Relaxed structures: AgIn

In AgIn, every In atom was replaced by Al or Sn. Each began in the structure of AgIn, and the atoms and the lattice relaxed within its symmetry.

AgIn (Pm-3m), unstable to distortion according to a learned potential, relaxed in LDA (GPAW):
{"group": "Pm-3m", "cell": {"a": 3.37}, "sites": [["Ag", "1a", 0, 0, 0], ["In", "1b", 0.5, 0.5, 0.5]]}

AgIn (Pm-3m), unstable to distortion according to a learned potential, relaxed in TPSS (VASP):
{"group": "Pm-3m", "cell": {"a": 3.451}, "sites": [["Ag", "1a", 0, 0, 0], ["In", "1b", 0.5, 0.5, 0.5]]}

AgAl (Pm-3m), unstable to distortion according to a learned potential, relaxed in TPSS (VASP):
{"group": "Pm-3m", "cell": {"a": 3.209}, "sites": [["Ag", "1a", 0, 0, 0], ["Al", "1b", 0.5, 0.5, 0.5]]}

AgSn (Pm-3m), unstable to distortion according to a learned potential, relaxed in r2SCAN (VASP):
{"group": "Pm-3m", "cell": {"a": 3.536}, "sites": [["Ag", "1a", 0, 0, 0], ["Sn", "1b", 0.5, 0.5, 0.5]]}

AgSn (Pm-3m), unstable to distortion according to a learned potential, relaxed in PBEsol (VASP):
{"group": "Pm-3m", "cell": {"a": 3.49}, "sites": [["Ag", "1a", 0, 0, 0], ["Sn", "1b", 0.5, 0.5, 0.5]]}

AgSn (Pm-3m), unstable to distortion according to a learned potential, relaxed in LDA (GPAW):
{"group": "Pm-3m", "cell": {"a": 3.448}, "sites": [["Ag", "1a", 0, 0, 0], ["Sn", "1b", 0.5, 0.5, 0.5]]}

AgSn (Pm-3m), unstable to distortion according to a learned potential, relaxed in TPSS (VASP):
{"group": "Pm-3m", "cell": {"a": 3.519}, "sites": [["Ag", "1a", 0, 0, 0], ["Sn", "1b", 0.5, 0.5, 0.5]]}

AgAl (Pm-3m), held on the lattice of AgIn, relaxed in r2SCAN (VASP):
{"group": "Pm-3m", "cell": {"a": 3.461}, "sites": [["Ag", "1a", 0, 0, 0], ["Al", "1b", 0.5, 0.5, 0.5]]}

AgAl (Pm-3m), held on the lattice of AgIn, relaxed in PBEsol (VASP):
{"group": "Pm-3m", "cell": {"a": 3.422}, "sites": [["Ag", "1a", 0, 0, 0], ["Al", "1b", 0.5, 0.5, 0.5]]}

AgAl (Pm-3m), held on the lattice of AgIn, relaxed in LDA (GPAW):
{"group": "Pm-3m", "cell": {"a": 3.37}, "sites": [["Ag", "1a", 0, 0, 0], ["Al", "1b", 0.5, 0.5, 0.5]]}

AgAl (Pm-3m), held on the lattice of AgIn, relaxed in TPSS (VASP):
{"group": "Pm-3m", "cell": {"a": 3.451}, "sites": [["Ag", "1a", 0, 0, 0], ["Al", "1b", 0.5, 0.5, 0.5]]}
